Relaxed structures: Sr3LaPd4

One point defect at a time was put into Sr3LaPd4: Sr vacancy (8-fold site); La vacancy; Sr interstitial. The perfect cell has 32 atoms. Its lattice was held, and the atoms relaxed.

Sr3LaPd4 (P4/mmm), relaxed in r2SCAN:
{"group": "P4/mmm", "cell": {"a": 3.71, "c": 14.782}, "sites": [["La", "1b", 0, 0, 0.5], ["Pd", "2h", 0.5, 0.5, 0.1244], ["Pd", "2h", 0.5, 0.5, 0.3915], ["Sr", "1a", 0, 0, 0], ["Sr", "2g", 0, 0, 0.2479]]}

Sr3LaPd4 (P4/mmm), relaxed in PBEsol:
{"group": "P4/mmm", "cell": {"a": 3.659, "c": 14.575}, "sites": [["La", "1b", 0, 0, 0.5], ["Pd", "2h", 0.5, 0.5, 0.1245], ["Pd", "2h", 0.5, 0.5, 0.3917], ["Sr", "1a", 0, 0, 0], ["Sr", "2g", 0, 0, 0.2481]]}

A neutral Sr vacancy (8-fold site) in Sr3LaPd4 (P4/mmm), 32-atom cell, relaxed in r2SCAN:
{"group": "I4/mmm", "cell": {"a": 7.419, "c": 29.564}, "sites": [["La", "4d", 0, 0.5, 0.25], ["La", "4e", 0, 0, 0.2279], ["Pd", "16m", 0.2164, 0.2164, 0.4358], ["Pd", "16m", 0.2194, 0.2194, 0.3], ["Sr", "2b", 0, 0, 0.5], ["Sr", "4c", 0, 0.5, 0], ["Sr", "4e", 0, 0, 0.0756], ["Sr", "4e", 0, 0, 0.3683], ["Sr", "8g", 0, 0.5, 0.1264]]}

A neutral Sr vacancy (8-fold site) in Sr3LaPd4 (P4/mmm), 32-atom cell, relaxed in PBEsol:
{"group": "I4/mmm", "cell": {"a": 7.317, "c": 29.149}, "sites": [["La", "4d", 0, 0.5, 0.25], ["La", "4e", 0, 0, 0.2262], ["Pd", "16m", 0.2163, 0.2163, 0.2996], ["Pd", "16m", 0.2167, 0.2167, 0.4361], ["Sr", "2b", 0, 0, 0.5], ["Sr", "4c", 0, 0.5, 0], ["Sr", "4e", 0, 0, 0.0745], ["Sr", "4e", 0, 0, 0.369], ["Sr", "8g", 0, 0.5, 0.1266]]}

A neutral La vacancy in Sr3LaPd4 (P4/mmm), 32-atom cell, relaxed in r2SCAN:
{"group": "I4/mmm", "cell": {"a": 7.419, "c": 29.564}, "sites": [["La", "2b", 0, 0, 0.5], ["La", "4c", 0, 0.5, 0], ["Pd", "16m", 0.2075, 0.2075, 0.1818], ["Pd", "16m", 0.2191, 0.2191, 0.4418], ["Sr", "4d", 0, 0.5, 0.25], ["Sr", "4e", 0, 0, 0.0959], ["Sr", "4e", 0, 0, 0.2542], ["Sr", "4e", 0, 0, 0.3685], ["Sr", "8g", 0, 0.5, 0.1267]]}

A neutral La vacancy in Sr3LaPd4 (P4/mmm), 32-atom cell, relaxed in PBEsol:
{"group": "I4/mmm", "cell": {"a": 7.317, "c": 29.149}, "sites": [["La", "2b", 0, 0, 0.5], ["La", "4c", 0, 0.5, 0], ["Pd", "16m", 0.2055, 0.2055, 0.1816], ["Pd", "16m", 0.2197, 0.2197, 0.4423], ["Sr", "4d", 0, 0.5, 0.25], ["Sr", "4e", 0, 0, 0.0955], ["Sr", "4e", 0, 0, 0.2554], ["Sr", "4e", 0, 0, 0.3689], ["Sr", "8g", 0, 0.5, 0.1262]]}

A neutral Sr interstitial in Sr3LaPd4 (P4/mmm), 32-atom cell, relaxed in r2SCAN:
33
Lattice="0 7.4191 0 -7.4191 0 0 3.7095 3.7095 14.7821" pbc="T T T"
Sr -3.73 0.001 0.002
Sr -7.413 3.695 0.004
Pd -2.269 5.138 1.362
Pd -1.791 2.008 1.782
Pd -5.44 5.689 1.833
Pd -5.853 1.546 1.998
Sr -0.639 6.824 2.655
Sr -3.681 3.767 3.712
Sr 0.047 3.772 3.756
Sr -3.634 7.499 3.767
Sr 0.727 8.105 4.843
Pd -1.461 5.966 5.78
Pd -1.84 1.891 5.96
Pd -5.499 5.557 5.974
Pd -5.022 2.382 6.161
La 0.137 3.845 7.524
La -3.352 4.05 7.46
La -3.559 7.55 7.533
La 0.086 7.5 7.893
Pd 2.013 9.427 9.024
Pd 1.964 5.619 9.153
Pd -1.79 9.376 9.174
Pd -1.724 5.687 9.363
Sr -3.698 3.723 11.012
Sr 0.114 3.705 11.174
Sr -3.718 7.521 11.177
Sr 0.08 7.493 11.285
Pd -1.874 5.538 12.677
Pd -1.791 9.303 12.918
Pd 1.871 5.637 12.959
Pd 1.759 9.174 13.209
Sr -3.646 3.769 14.412
Sr -0.29 7.156 14.768

A neutral Sr interstitial in Sr3LaPd4 (P4/mmm), 32-atom cell, relaxed in PBEsol:
33
Lattice="0 7.3172 0 -7.3172 0 0 3.6586 3.6586 14.5745" pbc="T T T"
Sr -7.286 3.666 0
Pd -2.248 5.059 1.332
Pd -1.735 2.007 1.755
Pd -5.334 5.636 1.813
Pd -5.776 1.524 1.965
Sr -0.64 6.715 2.626
Sr -3.608 3.731 3.675
Sr 0.07 3.724 3.703
Sr -3.579 7.416 3.713
Sr 0.725 8.003 4.76
Pd -1.448 5.874 5.699
Pd -1.84 1.846 5.884
Pd -5.447 5.455 5.895
Pd -4.943 2.359 6.074
La 0.101 3.766 7.418
La -3.305 3.997 7.399
La -3.536 7.413 7.427
La 0.068 7.382 7.75
Pd 1.98 9.293 8.89
Pd 1.912 5.522 9.023
Pd -1.786 9.223 9.047
Pd -1.699 5.611 9.261
Sr -3.661 3.662 10.883
Sr 0.117 3.651 11.014
Sr -3.672 7.422 11.016
Sr 0.089 7.4 11.105
Pd -1.846 5.464 12.464
Pd -1.75 9.187 12.73
Pd 1.855 5.58 12.781
Pd 1.732 9.045 13.026
Sr -3.584 3.732 14.229
Sr -0.293 7.052 14.548
Sr -0.004 3.682 14.572
